Relaxed structures: Al5P4Sb

In Al5P4Sb, one P atom in 12 (site 1 of 4) was replaced by S, As or Se. All runs used one cell of 30 atoms, in which the atoms and the lattice relaxed.

Al5P4Sb (R3m), relaxed in r2SCAN+D4 (our DFT code):
{"group": "R3m", "cell": {"a": 3.953, "c": 48.627}, "sites": [["Al", "3a", 0, 0, 0.2026], ["Al", "3a", 0, 0, 0.3946], ["Al", "3a", 0, 0, 0.6], ["Al", "3a", 0, 0, 0.8052], ["Al", "3a", 0, 0, 0.9975], ["P", "3a", 0, 0, 0.1538], ["P", "3a", 0, 0, 0.3461], ["P", "3a", 0, 0, 0.5513], ["P", "3a", 0, 0, 0.9487], ["Sb", "3a", 0, 0, 0.751]]}

Al5P4Sb (started in R3m), relaxed in r2SCANh (VASP):
{"group": "Cm", "cell": {"a": 6.851, "b": 3.954, "c": 16.389, "beta": 98.04}, "sites": [["Al", "2a", 0.0027, 0, 0.008], ["Al", "2a", 0.1056, 0.5, 0.8167], ["Al", "2a", 0.1948, 0, 0.5845], ["Al", "2a", 0.2974, 0.5, 0.3924], ["Al", "2a", 0.4, 0, 0.2002], ["P", "2a", 0.0513, 0, 0.154], ["P", "2a", 0.1541, 0.5, 0.9621], ["P", "2a", 0.3462, 0.5, 0.5385], ["P", "2a", 0.4487, 0, 0.3462], ["Sb", "2a", 0.2492, 0, 0.7474]]}

S substituting for P (site 1 of 4) in Al5P4Sb (R3m), 1 in 12, relaxed in r2SCAN (our DFT code):
30
Lattice="-0.0003 6.8744 0 -5.9536 -3.4369 0 -1.9847 1.1459 16.1713" pbc="T T T"
Al -5.954 -3.366 0.161
Al -3.907 -0.036 0.161
Al -2.047 3.402 0.161
P -3.98 0.007 2.496
P -5.954 3.424 2.496
P -1.973 3.444 2.496
Al -5.954 -1.153 3.225
Al -3.963 2.295 3.225
Al -1.991 5.732 3.227
P -5.954 -1.148 5.594
P -3.967 2.293 5.594
P -1.987 5.73 5.596
Al -5.953 1.146 6.322
Al -1.985 1.147 6.329
Al -3.97 4.583 6.329
P -5.951 1.144 8.707
P -1.985 1.149 8.712
P -3.972 4.582 8.712
Al -3.965 -0.002 9.435
Al -5.959 3.434 9.435
Al -1.984 3.444 9.435
Sb -3.968 -0.001 12.098
Sb -5.955 3.436 12.098
Sb -1.984 3.439 12.098
Al -5.954 -1.146 13.201
Al -3.969 2.292 13.201
Al -1.985 5.729 13.201
P -5.954 -1.146 15.556
P -3.969 2.292 15.556
S -1.985 5.729 15.585

S substituting for P (site 1 of 4) in Al5P4Sb (R3m), 1 in 12, relaxed in PBEsol (our DFT code):
30
Lattice="-0.0004 6.8606 0 -5.9417 -3.4299 0 -1.9807 1.1436 16.1303" pbc="T T T"
Al -5.942 -3.366 0.161
Al -3.905 -0.032 0.161
Al -2.036 3.399 0.161
P -3.974 0.008 2.496
P -5.942 3.415 2.496
P -1.967 3.439 2.496
Al -5.942 -1.153 3.216
Al -3.953 2.292 3.216
Al -1.989 5.722 3.218
P -5.942 -1.146 5.581
P -3.959 2.289 5.581
P -1.984 5.719 5.585
Al -5.941 1.143 6.301
Al -1.981 1.145 6.31
Al -3.963 4.573 6.31
P -5.938 1.142 8.682
P -1.981 1.148 8.689
P -3.965 4.572 8.689
Al -3.956 -0.003 9.406
Al -5.949 3.426 9.406
Al -1.98 3.439 9.406
Sb -3.96 -0.001 12.061
Sb -5.944 3.429 12.06
Sb -1.98 3.433 12.06
Al -5.942 -1.144 13.169
Al -3.961 2.287 13.169
Al -1.981 5.717 13.176
P -5.942 -1.144 15.52
P -3.961 2.288 15.52
S -1.981 5.717 15.555

S substituting for P (site 1 of 4) in Al5P4Sb (R3m), 1 in 12, relaxed in HSE06 (VASP):
30
Lattice="0.0005 6.8635 -0.001 -5.9437 -3.4321 -0.001 -1.9769 1.1414 16.1605" pbc="T T T"
Al -5.943 -3.358 0.157
Al -3.896 -0.039 0.159
Al -2.044 3.394 0.157
P -3.97 0.004 2.494
P -5.943 3.42 2.492
P -1.971 3.437 2.493
Al -5.943 -1.148 3.229
Al -3.959 2.289 3.229
Al -1.983 5.721 3.23
P -5.941 -1.148 5.593
P -3.958 2.288 5.593
P -1.981 5.72 5.594
Al -5.941 1.142 6.321
Al -1.979 1.144 6.331
Al -3.961 4.574 6.33
P -5.939 1.141 8.699
P -1.979 1.146 8.706
P -3.963 4.573 8.705
Al -3.956 -0.004 9.423
Al -5.947 3.426 9.422
Al -1.978 3.438 9.423
Sb -3.959 -0.002 12.084
Sb -5.942 3.428 12.084
Sb -1.978 3.432 12.085
Al -5.941 -1.146 13.189
Al -3.959 2.286 13.189
Al -1.979 5.718 13.191
P -5.938 -1.147 15.542
P -3.957 2.285 15.542
S -1.976 5.717 15.573

As substituting for P (site 1 of 4) in Al5P4Sb (R3m), 1 in 12, relaxed in r2SCAN (our DFT code):
30
Lattice="0 6.8855 0 -5.963 -3.4428 0 -1.9876 1.1476 16.295" pbc="T T T"
Al -5.963 -3.393 0.15
Al -3.933 -0.025 0.15
Al -2.03 3.418 0.15
P -3.97 -0.003 2.526
P -5.963 3.449 2.526
P -1.993 3.439 2.526
Al -5.963 -1.146 3.275
Al -3.977 2.294 3.275
Al -1.986 5.737 3.273
P -1.986 5.737 5.647
P -5.963 -1.145 5.651
P -3.977 2.294 5.651
Al -5.964 1.148 6.4
Al -1.988 1.146 6.395
Al -3.974 4.591 6.395
P -5.966 1.149 8.776
P -1.988 1.144 8.772
P -3.972 4.592 8.772
Al -3.98 0.003 9.516
Al -5.958 3.446 9.516
Al -1.988 3.437 9.516
Sb -3.99 0.009 12.163
Sb -1.988 3.425 12.163
Sb -5.948 3.452 12.163
Al -1.988 5.738 13.229
Al -5.963 -1.147 13.303
Al -3.975 2.295 13.303
P -5.963 -1.148 15.677
P -3.975 2.295 15.677
As -1.988 5.738 15.667

As substituting for P (site 1 of 4) in Al5P4Sb (R3m), 1 in 12, relaxed in PBEsol (our DFT code):
30
Lattice="-0.0001 6.8672 0.0001 -5.9472 -3.4335 0.0001 -1.9826 1.1447 16.2737" pbc="T T T"
Al -5.947 -3.382 0.157
Al -3.921 -0.026 0.157
Al -2.027 3.408 0.157
P -3.96 -0.003 2.528
P -5.947 3.44 2.528
P -1.988 3.43 2.528
Al -5.947 -1.142 3.272
Al -3.967 2.288 3.272
Al -1.981 5.722 3.269
P -5.947 -1.142 5.644
P -3.967 2.288 5.644
P -1.981 5.722 5.64
Al -5.949 1.145 6.388
Al -1.982 1.143 6.382
Al -3.964 4.579 6.382
P -5.951 1.147 8.761
P -1.982 1.14 8.757
P -3.961 4.58 8.757
Al -3.97 0.003 9.494
Al -5.942 3.438 9.494
Al -1.983 3.427 9.494
Sb -3.982 0.01 12.137
Sb -5.931 3.444 12.138
Sb -1.983 3.414 12.138
Al -1.983 5.723 13.217
Al -5.947 -1.144 13.295
Al -3.965 2.289 13.295
P -5.947 -1.144 15.663
P -3.965 2.289 15.663
As -1.983 5.723 15.652

As substituting for P (site 1 of 4) in Al5P4Sb (R3m), 1 in 12, relaxed in r2SCANh (VASP):
30
Lattice="-0.0008 6.8654 0.0007 -5.946 -3.432 0.0007 -1.985 1.146 16.2653" pbc="T T T"
Al -5.946 -3.382 0.154
Al -3.922 -0.024 0.154
Al -2.025 3.408 0.154
P -3.96 -0.002 2.523
P -5.947 3.44 2.524
P -1.989 3.43 2.523
Al -5.947 -1.141 3.269
Al -3.967 2.289 3.269
Al -1.982 5.721 3.267
P -5.947 -1.141 5.639
P -3.967 2.288 5.639
P -1.982 5.721 5.636
Al -5.949 1.146 6.387
Al -1.983 1.144 6.382
Al -3.965 4.579 6.383
P -5.951 1.148 8.757
P -1.983 1.141 8.754
P -3.963 4.58 8.754
Al -3.97 0.004 9.496
Al -5.943 3.438 9.497
Al -1.984 3.427 9.496
Sb -3.982 0.01 12.141
Sb -5.934 3.444 12.142
Sb -1.985 3.416 12.141
Al -1.985 5.723 13.208
Al -5.948 -1.142 13.284
Al -3.967 2.29 13.284
As -1.985 5.723 15.641
P -5.949 -1.142 15.651
P -3.967 2.29 15.651

As substituting for P (site 1 of 4) in Al5P4Sb (R3m), 1 in 12, relaxed in HSE06 (VASP):
30
Lattice="-0.0005 6.8747 0.0004 -5.9539 -3.437 0.0004 -1.9866 1.1469 16.2756" pbc="T T T"
Al -5.954 -3.386 0.152
Al -3.926 -0.025 0.152
Al -2.029 3.412 0.152
P -3.964 -0.003 2.525
P -5.954 3.444 2.525
P -1.991 3.434 2.525
Al -5.954 -1.143 3.272
Al -3.971 2.291 3.272
Al -1.984 5.728 3.269
P -5.955 -1.143 5.644
P -3.972 2.291 5.644
P -1.984 5.728 5.64
Al -5.956 1.147 6.392
Al -1.985 1.145 6.386
Al -3.969 4.584 6.387
P -5.959 1.149 8.764
P -1.986 1.142 8.76
P -3.967 4.586 8.76
Al -3.975 0.004 9.502
Al -5.95 3.442 9.502
Al -1.986 3.431 9.502
Sb -3.987 0.01 12.149
Sb -5.94 3.448 12.149
Sb -1.987 3.42 12.149
Al -1.987 5.73 13.214
Al -5.956 -1.144 13.291
Al -3.971 2.293 13.291
P -5.956 -1.144 15.66
P -3.971 2.293 15.66
As -1.987 5.73 15.65

Se substituting for P (site 1 of 4) in Al5P4Sb (R3m), 1 in 12, relaxed in r2SCAN (our DFT code):
30
Lattice="-0.0005 6.8936 0.0002 -5.9703 -3.4464 0.0002 -1.9909 1.1495 16.2298" pbc="T T T"
Al -5.971 -3.304 0.202
Al -3.858 -0.071 0.201
Al -2.113 3.376 0.202
P -3.984 0.002 2.532
P -5.971 3.443 2.532
P -1.987 3.449 2.532
Al -5.971 -1.152 3.258
Al -3.978 2.3 3.258
Al -1.994 5.747 3.257
P -5.971 -1.149 5.626
P -3.981 2.298 5.626
P -1.991 5.745 5.624
Al -5.972 1.15 6.349
Al -1.991 1.148 6.351
Al -3.98 4.597 6.351
P -1.991 1.148 8.735
P -5.973 1.15 8.734
P -3.98 4.597 8.735
Al -3.982 0.001 9.45
Al -5.97 3.448 9.45
Al -1.991 3.446 9.45
Sb -4.004 0.014 12.116
Sb -1.991 3.421 12.116
Sb -5.948 3.461 12.116
Al -1.991 5.745 13.132
Al -5.971 -1.148 13.247
Al -3.981 2.299 13.247
P -5.971 -1.148 15.612
P -3.981 2.299 15.612
Se -1.991 5.745 15.629

Se substituting for P (site 1 of 4) in Al5P4Sb (R3m), 1 in 12, relaxed in PBEsol (our DFT code):
30
Lattice="-0.0008 6.8779 0.0002 -5.9569 -3.4383 0.0002 -1.9866 1.1469 16.1954" pbc="T T T"
Al -5.957 -3.301 0.205
Al -3.853 -0.068 0.205
Al -2.105 3.371 0.205
P -3.977 0.003 2.535
P -5.957 3.434 2.535
P -1.981 3.442 2.535
Al -5.957 -1.151 3.254
Al -3.967 2.296 3.254
Al -1.991 5.734 3.252
P -5.957 -1.146 5.618
P -3.972 2.293 5.618
P -1.987 5.732 5.615
Al -5.958 1.148 6.333
Al -1.986 1.146 6.335
Al -3.972 4.586 6.335
P -5.96 1.148 8.713
P -1.987 1.145 8.714
P -3.971 4.587 8.714
Al -3.974 0.002 9.423
Al -5.958 3.441 9.423
Al -1.987 3.439 9.423
Sb -3.996 0.015 12.08
Sb -1.986 3.411 12.08
Sb -5.933 3.454 12.08
Al -1.987 5.732 13.103
Al -5.957 -1.146 13.22
Al -3.972 2.293 13.22
P -5.958 -1.145 15.58
P -3.972 2.294 15.58
Se -1.987 5.732 15.6

Se substituting for P (site 1 of 4) in Al5P4Sb (R3m), 1 in 12, relaxed in r2SCAN+D4 (our DFT code):
30
Lattice="-0.0011 6.8703 0.0004 -5.9504 -3.4342 0.0004 -1.9855 1.1463 16.1774" pbc="T T T"
Al -5.951 -3.294 0.202
Al -3.846 -0.069 0.201
Al -2.106 3.366 0.202
P -3.972 0.003 2.526
P -5.952 3.432 2.526
P -1.98 3.438 2.526
Al -5.951 -1.148 3.247
Al -3.965 2.293 3.247
Al -1.988 5.728 3.245
P -5.951 -1.144 5.608
P -3.968 2.291 5.608
P -1.985 5.726 5.606
Al -5.952 1.147 6.328
Al -1.984 1.145 6.329
Al -3.968 4.582 6.329
P -5.953 1.147 8.706
P -1.984 1.144 8.706
P -3.967 4.582 8.707
Al -3.97 0.002 9.419
Al -5.951 3.437 9.419
Al -1.985 3.435 9.419
Sb -3.991 0.014 12.075
Sb -5.93 3.45 12.075
Sb -1.986 3.41 12.074
Al -1.986 5.726 13.093
Al -5.952 -1.143 13.206
Al -3.969 2.292 13.206
P -5.953 -1.143 15.562
P -3.969 2.292 15.562
Se -1.986 5.727 15.582

Se substituting for P (site 1 of 4) in Al5P4Sb (R3m), 1 in 12, relaxed in HSE06 (VASP):
30
Lattice="0.0004 6.8807 -0.0011 -5.9586 -3.4407 -0.0011 -1.9815 1.144 16.2285" pbc="T T T"
Al -5.958 -3.298 0.199
Al -3.847 -0.073 0.2
Al -2.109 3.368 0.199
P -3.973 0 2.531
P -5.957 3.439 2.529
P -1.984 3.44 2.53
Al -5.958 -1.146 3.264
Al -3.972 2.292 3.264
Al -1.984 5.733 3.261
P -5.956 -1.149 5.627
P -3.97 2.292 5.627
P -1.984 5.733 5.624
Al -5.958 1.146 6.352
Al -1.984 1.145 6.357
Al -3.969 4.586 6.356
P -5.958 1.146 8.73
P -1.984 1.144 8.733
P -3.968 4.587 8.732
Al -3.972 0 9.445
Al -5.955 3.439 9.444
Al -1.984 3.438 9.445
Sb -3.993 0.012 12.108
Sb -1.983 3.411 12.108
Sb -5.931 3.452 12.107
Al -1.983 5.732 13.125
Al -5.955 -1.149 13.244
Al -3.969 2.291 13.244
P -5.953 -1.15 15.607
P -3.966 2.29 15.607
Se -1.98 5.731 15.625
